Computed properties of RuGe4 (P3121)

RuGe4 was modelled from RhGe4 (P3121) by replacing Rh by Ru.

Method
r2SCAN: meta-GGA DFT (our DFT code), gave the structure
HSE06: hybrid DFT (our DFT code), relaxed for itself
PBEsol: plane-wave DFT (our DFT code), relaxed for itself
PET-OMat-S: machine-learned potential, relaxed for itself

Computing times, on virtual CPUs of a shared AMD EPYC server
Method | k-points | One run
r2SCAN (our DFT code) | 6×6×4 | 2 min on 1 CPU
PBEsol (our DFT code) | 6×6×4 | 67 s on 1 CPU
r2SCAN+rVV10 (VASP) | 6×6×4 | not given
HSE06 (our DFT code) | 6×6×4 | 98 s on 8 CPUs
PET-OMat-S | n/a | under 1 s on 1 CPU
PBEsol+DMFT (w2dynamics) | 6×6×4 | not given
One run is the wall time to compute the 15-atom cell from scratch, at fixed geometry with those k-points, plus any analysis of its bands, orbitals and charges, which differs between methods. DMFT's k-points and times are for primitive cells, which can have fewer atoms, and one run covers its bands and all the iterations of its loop.

HSE06 tends to make a metal's bands too wide and its moments too large, so a GGA is often nearer to measurement. The density of states is a broadened average over interpolated bands, and can be 20% or more from the value at the Fermi level itself. A review of the runs doubts the density of states, as the average over energy may be far from the value at the Fermi level itself, and can even change the other way.

Properties
Property | r2SCAN | HSE06 | PBEsol | PET-OMat-S
Formation energy (eV/atom) | −0.012 | −0.100 | −0.128 | −0.094
Volume per atom (Å³) | 17.40 | 17.18 | 17.10 | 17.85
Bulk modulus (GPa) | 110 | n/a | 113 | 99
Density of states within 0.4 eV of E_F (states/eV per atom) | 0.40 | 0.33 | 0.42 | n/a
Shear modulus (GPa) | 44 | n/a | 41 | 48
Debye temperature from elasticity (K) | 311 | n/a | 300 | 326
Highest phonon at Γ (cm⁻¹) | n/a | n/a | 259 | 243

It has no band gap in r2SCAN, and the states at the Fermi level are mainly Ge p and Ru d. It has none in HSE06 either. Dynamical mean-field theory (PBEsol+DMFT in w2dynamics; U = 4.7 eV and J = 0.62 eV on Ru d) describes the paramagnet at 600 K. Such results depend on U and J. The paramagnet is a Fermi liquid. It has a mass enhancement of 1.0 and no large unscreened d moment.

Stability
At 0 K, PBEsol finds no imaginary vibration at the zone centre.

Structure
{"space_group": "P3121 (No. 152)", "abc_angstrom": [6.177, 6.177, 7.901], "angles": [90, 90, 120], "sites": [["Ge", "3b", 0, 0.0689, 0.1667], ["Ge", "3b", 0, 0.6091, 0.1667], ["Ge", "6c", 0.486, 0.2316, 0.0565], ["Ru", "3a", 0.3096, 0, 0.3333]]}